Crystal record: Al3AsP2 (Cmc21)

Al3AsP2 was modelled from AlP (P63mc) by replacing 33.3% of the P by As in an ordered pattern.

The geometry is from PBE (GPAW, 350 eV cutoff) under symmetry constraints. Single-point runs followed with the hybrid HSEsol (our DFT code). Values from the machine-learned potential PET-OMat-S and r2SCAN+D3(BJ)-ATM (our DFT code) follow a separate relaxation.

Computing times, on virtual CPUs of a shared Intel Xeon (Granite Rapids) server
Method | k-points | One run
PBE (GPAW) | 4×4×4 | not given
r2SCAN+D3(BJ)-ATM (our DFT code) | 4×4×4 | 31 s on 1 CPU
HSEsol (our DFT code) | 2×3×3 | 2.8 min on 1 CPU
PET-OMat-S | n/a | under 1 s on 1 CPU
One run is the wall time to compute the 12-atom cell from scratch, at fixed geometry with those k-points, plus any analysis of its bands, orbitals and charges, which differs between methods.

The formation energy's elemental references include orthorhombic P.

Property | PBE | HSEsol | PET-OMat-S | r2SCAN+D3(BJ)-ATM
Band gap (eV) | 1.88 | 2.50 | n/a | 2.23
Formation energy (eV/atom) | −0.580 | n/a | −0.576 | −0.684
Volume per atom (Å³) | 21.76 | n/a | 21.70 | 21.08
Bulk modulus (GPa) | 77 | n/a | 77 | 88
Harmonic-mean hole mass (m_e) | 0.39 | n/a | n/a | 0.42
Shear modulus (GPa) | 43 | n/a | 44 | 48

In PBE the gap is indirect; the valence edge is mainly P p and As p.

At 0 K, PBE finds no imaginary vibration at the zone centre.

data_Al3AsP2
_symmetry_space_group_name_H-M 'Cmc21'
_symmetry_Int_Tables_number 36
_cell_length_a 11.823
_cell_length_b 6.826
_cell_length_c 6.471
_cell_angle_alpha 90
_cell_angle_beta 90
_cell_angle_gamma 90
loop_
_atom_site_label
_atom_site_fract_x
_atom_site_fract_y
_atom_site_fract_z
Al1 0 0.3241 0.0084
Al2 0.1711 0.1625 0.4957
As1 0 0.6691 0.1254
P1 0.1681 0.165 0.1249